Crystal record: Ba3CoGe5O14 (P321)

The starting structure is that of Ba3FeGe5O14 (P321), with Fe replaced by Co.

VASP relaxed the atoms and the lattice in PBE+U, with PBE PAW potentials (O, Co, Ge_d, Ba_sv_GW), a 520 eV cutoff, Gaussian smearing of 0.05 eV, U = 3.32 eV on Co d and 3×3×4 k-points along the computed cell's own vectors. r2SCAN was run once at that geometry, with no U, from the same starting spins. The spins are collinear and spin–orbit coupling is left out, so no moment has an orbital part. An atom's moment is the part within a sphere round it, so the atoms' moments needn't add up to the cell's. In a test, such moments on V to Ni lay typically 0.2 to 0.4 μB from measured ordered moments.

Computing times, on virtual CPUs of a shared server
Method | k-points | Work | Runs | Total CPU time
PBE+U (VASP) | 3×3×4 | 1 cell of 23 atoms, relaxed | 2 | 46 min
r2SCAN (VASP) | 3×3×4 | 1 cell of 23 atoms, fixed geometry | 1 | 51 min
A total includes any relaxation, mostly from another method's geometry, and further runs for band edges, spin states, other properties or references, whose cells and meshes can differ.

The PBE+U formation energy is against the pure elements, each relaxed by the same method but with no U on Co. It includes the fitted corrections of Wang et al. (2021) that the Materials Project uses: −0.687 eV for each O and −1.638 eV for each Co. In a test on known compounds, such values lay typically 0.05 eV per atom from measured enthalpies, and over 0.18 in one case of ten. It doesn't show whether the crystal is stable against other compounds.

The crystal is trigonal, P321 (No. 150), with a = 8.598 Å, c = 5.370 Å. These and the sites are of the conventional cell, and the computed one has 23 atoms.

Element | Site | Position | Spin moment in PBE+U (μB) | Spin moment in r2SCAN (μB)
O | 6g | 0.1594, 0.4656, 0.3474 | 0.00 | 0.00
O | 6g | 0.2247, 0.1164, 0.2510 | 0.03 | 0.03
O | 2d | 2/3, 1/3, 0.1848 | 0.00 | 0.00
Co | 1a | 0, 0, 0 | 2.74 | 2.71
Ge | 2d | 1/3, 2/3, 0.4949 | 0.00 | 0.00
Ge | 3f | 0, 0.2469, 1/2 | 0.01 | 0.01
Ba | 3e | 0, 0.5898, 0 | 0.00 | 0.00

Net spin moment of the 23-atom cell: PBE+U gives 3.00 μB, r2SCAN gives 3.00 μB
Formation energy: PBE+U gives −2.450 eV/atom
Volume: PBE+U gives 14.95 Å³ per atom

In PBE+U the state given has parallel spins, and a gap at the computed k-points. Its spins started with sizes of 4 μB on Co. The crystal was relaxed from a start with parallel spins. No other order was tried, so the true one is left open. The relaxation kept the symmetry of the atoms and their starting spins. Any distortions of under 0.02 Å were then averaged out.